Crystal record: Hf3Nb3CrN7 (Cm)

The starting structure is that of NbN (Fm-3m), with 1/7 of the Nb replaced by Cr and 3/7 of the Nb replaced by Hf in one ordered arrangement.

Method
VASP relaxed the cell in LDA, with PBE PAW potentials (N, Cr_pv, Nb_sv, Hf_pv), a 520 eV cutoff, Gaussian smearing of 0.1 eV. A copy was also relaxed with the machine-learned potential SevenNet-0 and SCAN (VASP).

Computing times, on virtual CPUs of a shared server
Method | k-points | One run
LDA (VASP) | 10×10×3 | 2.5 min on 8 CPUs
SCAN (VASP) | 10×10×3 | 5.5 min on 16 CPUs
SevenNet-0 | n/a | under 1 s on 1 CPU
One run is the wall time to compute the 14-atom cell from scratch, at fixed geometry with those k-points, plus any analysis of its bands, orbitals and charges, which differs between methods.

The properties listed below are for a state with no moment on Cr. The density of states is a broadened average over interpolated bands, and can be 20% or more from the value at the Fermi level itself.

Properties
Formation energy (eV/atom): LDA gives −1.665, SevenNet-0 gives −1.263
Volume per atom (Å³): LDA gives 10.50, SevenNet-0 gives 11.16, SCAN gives 10.98
Bulk modulus (GPa): SevenNet-0 gives 285
Density of states within 0.4 eV of E_F (states/eV per atom): LDA gives 0.33, SCAN gives 0.23

It has no band gap in LDA, and the states at the Fermi level are mainly Cr d and Nb d.

Stability
At 0 K, SevenNet-0 finds it unstable, with imaginary vibration in a supercell of 56 atoms (down to 47i cm⁻¹).

Structure
The crystal is monoclinic (Cm). Its primitive cell in extended XYZ format, in Å:
14
Lattice="-0.4428 5.0988 -1.5581 -0.4428 5.0988 1.5581 9.2557 0.0008 0" pbc="T T T"
N -0.879 10.191 0
N 6.148 4.465 0
N 3.28 8.802 0
N 1.166 2.894 0
N 7.312 7.218 0
N 5.096 1.59 0
N 2.113 5.844 0
Cr 3.122 1.817 0
Nb 5.324 8.094 0
Nb 4.116 5.259 0
Nb 8.171 3.597 0
Hf 0.101 6.568 0
Hf 7.179 0.736 0
Hf 1.273 9.412 0